Relaxed structures: Hf2ZrNi4Si4

A uniaxial stress strained Hf2ZrNi4Si4 along [001]. Positive strain is tensile. Indices refer to the conventional cell of the ordered crystal (Immm). The atoms and the rest of the lattice relaxed, so that the only stress is the imposed one.

Hf2ZrNi4Si4 (Immm), relaxed in PBEsol:
{"group": "Immm", "cell": {"a": 3.816, "b": 6.328, "c": 12.542}, "sites": [["Hf", "4i", 0, 0, 0.3738], ["Ni", "8l", 0, 0.1992, 0.1766], ["Si", "4g", 0, 0.3063, 0], ["Si", "4j", 0, 0.5, 0.2853], ["Zr", "2b", 0, 0.5, 0.5]]}

Hf2ZrNi4Si4 (Immm), relaxed in HSE06:
{"group": "Immm", "cell": {"a": 3.833, "b": 6.352, "c": 12.584}, "sites": [["Hf", "4i", 0, 0, 0.373], ["Ni", "8l", 0, 0.1999, 0.1771], ["Si", "4g", 0, 0.3068, 0], ["Si", "4j", 0, 0.5, 0.2858], ["Zr", "2b", 0, 0.5, 0.5]]}

Hf2ZrNi4Si4 (Immm), -1% uniaxial strain along [001], relaxed in r2SCAN:
{"group": "Immm", "cell": {"a": 3.84, "b": 6.37, "c": 12.461}, "sites": [["Hf", "4i", 0, 0, 0.3736], ["Ni", "8l", 0, 0.1991, 0.1771], ["Si", "4g", 0, 0.3072, 0], ["Si", "4j", 0, 0.5, 0.2852], ["Zr", "2b", 0, 0.5, 0.5]]}

Hf2ZrNi4Si4 (Immm), -1% uniaxial strain along [001], relaxed in PBEsol:
{"group": "Immm", "cell": {"a": 3.826, "b": 6.341, "c": 12.416}, "sites": [["Hf", "4i", 0, 0, 0.3741], ["Ni", "8l", 0, 0.1988, 0.1769], ["Si", "4g", 0, 0.3062, 0], ["Si", "4j", 0, 0.5, 0.2852], ["Zr", "2b", 0, 0.5, 0.5]]}

Hf2ZrNi4Si4 (Immm), -1% uniaxial strain along [001], relaxed in HSE06:
{"group": "Immm", "cell": {"a": 3.842, "b": 6.364, "c": 12.458}, "sites": [["Hf", "4i", 0, 0, 0.3733], ["Ni", "8l", 0, 0.1995, 0.1774], ["Si", "4g", 0, 0.3068, 0], ["Si", "4j", 0, 0.5, 0.2856], ["Zr", "2b", 0, 0.5, 0.5]]}

Hf2ZrNi4Si4 (Immm), +1% uniaxial strain along [001], relaxed in r2SCAN:
{"group": "Immm", "cell": {"a": 3.822, "b": 6.345, "c": 12.713}, "sites": [["Hf", "4i", 0, 0, 0.373], ["Ni", "8l", 0, 0.1998, 0.1765], ["Si", "4g", 0, 0.3073, 0], ["Si", "4j", 0, 0.5, 0.2855], ["Zr", "2b", 0, 0.5, 0.5]]}

Hf2ZrNi4Si4 (Immm), +1% uniaxial strain along [001], relaxed in PBEsol:
{"group": "Immm", "cell": {"a": 3.807, "b": 6.316, "c": 12.667}, "sites": [["Hf", "4i", 0, 0, 0.3735], ["Ni", "8l", 0, 0.1995, 0.1762], ["Si", "4g", 0, 0.3064, 0], ["Si", "4j", 0, 0.5, 0.2854], ["Zr", "2b", 0, 0.5, 0.5]]}

Hf2ZrNi4Si4 (Immm), +1% uniaxial strain along [001], relaxed in HSE06:
{"group": "Immm", "cell": {"a": 3.824, "b": 6.34, "c": 12.71}, "sites": [["Hf", "4i", 0, 0, 0.3728], ["Ni", "8l", 0, 0.2002, 0.1769], ["Si", "4g", 0, 0.3069, 0], ["Si", "4j", 0, 0.5, 0.2859], ["Zr", "2b", 0, 0.5, 0.5]]}

Hf2ZrNi4Si4 (Immm), +2% uniaxial strain along [001], relaxed in r2SCAN:
{"group": "Immm", "cell": {"a": 3.813, "b": 6.333, "c": 12.839}, "sites": [["Hf", "4i", 0, 0, 0.3727], ["Ni", "8l", 0, 0.2, 0.1762], ["Si", "4g", 0, 0.3074, 0], ["Si", "4j", 0, 0.5, 0.2855], ["Zr", "2b", 0, 0.5, 0.5]]}

Hf2ZrNi4Si4 (Immm), +2% uniaxial strain along [001], relaxed in PBEsol:
{"group": "Immm", "cell": {"a": 3.798, "b": 6.303, "c": 12.792}, "sites": [["Hf", "4i", 0, 0, 0.3732], ["Ni", "8l", 0, 0.1998, 0.1758], ["Si", "4g", 0, 0.3065, 0], ["Si", "4j", 0, 0.5, 0.2855], ["Zr", "2b", 0, 0.5, 0.5]]}

Hf2ZrNi4Si4 (Immm), +2% uniaxial strain along [001], relaxed in HSE06:
{"group": "Immm", "cell": {"a": 3.815, "b": 6.328, "c": 12.836}, "sites": [["Hf", "4i", 0, 0, 0.3725], ["Ni", "8l", 0, 0.2005, 0.1765], ["Si", "4g", 0, 0.307, 0], ["Si", "4j", 0, 0.5, 0.2859], ["Zr", "2b", 0, 0.5, 0.5]]}

Hf2ZrNi4Si4 (Immm), +2% uniaxial strain along [001], other dimensions held, relaxed in r2SCAN:
{"group": "Immm", "cell": {"a": 3.831, "b": 6.358, "c": 12.839}, "sites": [["Hf", "4i", 0, 0, 0.3727], ["Ni", "8l", 0, 0.2, 0.1764], ["Si", "4g", 0, 0.3074, 0], ["Si", "4j", 0, 0.5, 0.2854], ["Zr", "2b", 0, 0.5, 0.5]]}

Hf2ZrNi4Si4 (Immm), +2% uniaxial strain along [001], other dimensions held, relaxed in PBEsol:
{"group": "Immm", "cell": {"a": 3.816, "b": 6.328, "c": 12.792}, "sites": [["Hf", "4i", 0, 0, 0.3732], ["Ni", "8l", 0, 0.1997, 0.1761], ["Si", "4g", 0, 0.3065, 0], ["Si", "4j", 0, 0.5, 0.2854], ["Zr", "2b", 0, 0.5, 0.5]]}

Hf2ZrNi4Si4 (Immm), +2% uniaxial strain along [001], other dimensions held, relaxed in HSE06:
{"group": "Immm", "cell": {"a": 3.833, "b": 6.352, "c": 12.836}, "sites": [["Hf", "4i", 0, 0, 0.3725], ["Ni", "8l", 0, 0.2004, 0.1767], ["Si", "4g", 0, 0.307, 0], ["Si", "4j", 0, 0.5, 0.2858], ["Zr", "2b", 0, 0.5, 0.5]]}
